Relaxed structures: NaLiC2

In NaLiC2, one Li atom in 8 was replaced by Be, Mg or Ca. All runs used one cell of 32 atoms, in which the atoms and the lattice relaxed.

Be substituting for Li in NaLiC2 (Imm2), 1 in 8, spin-polarized, relaxed in PBE (GPAW):
{"group": "Imm2", "cell": {"a": 8.351, "b": 9.952, "c": 12.175}, "sites": [["Be", "2b", 0, 0.5, 0.9497], ["C", "4d", 0, 0.1862, 0.485], ["C", "4d", 0, 0.2092, 0.9896], ["C", "4d", 0, 0.3109, 0.504], ["C", "4d", 0, 0.3369, 0.9827], ["C", "8e", 0.2325, 0.0633, 0.2302], ["C", "8e", 0.2343, 0.0634, 0.7452], ["Li", "2a", 0, 0, 0.3727], ["Li", "2a", 0, 0, 0.8696], ["Li", "2b", 0, 0.5, 0.4206], ["Li", "8e", 0.2387, 0.2508, 0.6359], ["Na", "2a", 0, 0, 0.1045], ["Na", "2a", 0, 0, 0.6149], ["Na", "2b", 0, 0.5, 0.16], ["Na", "2b", 0, 0.5, 0.6475], ["Na", "8e", 0.2488, 0.239, 0.3732]]}

Mg substituting for Li in NaLiC2 (Imm2), 1 in 8, relaxed in PBE (GPAW):
{"group": "Imm2", "cell": {"a": 7.965, "b": 10.153, "c": 12.475}, "sites": [["C", "4d", 0, 0.1681, 0.9777], ["C", "4d", 0, 0.1867, 0.4883], ["C", "4d", 0, 0.2671, 0.0388], ["C", "4d", 0, 0.3108, 0.4854], ["C", "8e", 0.2393, 0.0625, 0.751], ["C", "8e", 0.2447, 0.4373, 0.7451], ["Li", "2a", 0, 0, 0.3788], ["Li", "2b", 0, 0.5, 0.3806], ["Li", "2b", 0, 0.5, 0.8134], ["Li", "8e", 0.2414, 0.2505, 0.1535], ["Mg", "2a", 0, 0, 0.8633], ["Na", "2a", 0, 0, 0.1282], ["Na", "2a", 0, 0, 0.6119], ["Na", "2b", 0, 0.5, 0.1238], ["Na", "2b", 0, 0.5, 0.6051], ["Na", "8e", 0.2458, 0.2573, 0.8791]]}

Ca substituting for Li in NaLiC2 (Imm2), 1 in 8, spin-polarized, relaxed in PBE (GPAW):
{"group": "Imm2", "cell": {"a": 8.164, "b": 10.197, "c": 12.213}, "sites": [["C", "4d", 0, 0.1888, 0.5065], ["C", "4d", 0, 0.1939, 0.9953], ["C", "4d", 0, 0.3125, 0.508], ["C", "4d", 0, 0.3155, 0.0148], ["C", "8e", 0.2469, 0.438, 0.2566], ["C", "8e", 0.2497, 0.4374, 0.7548], ["Ca", "2a", 0, 0, 0.1263], ["Li", "2a", 0, 0, 0.6142], ["Li", "2b", 0, 0.5, 0.1216], ["Li", "2b", 0, 0.5, 0.618], ["Li", "8e", 0.2441, 0.2514, 0.355], ["Na", "2a", 0, 0, 0.3837], ["Na", "2a", 0, 0, 0.8657], ["Na", "2b", 0, 0.5, 0.3783], ["Na", "2b", 0, 0.5, 0.8782], ["Na", "8e", 0.244, 0.242, 0.6248]]}
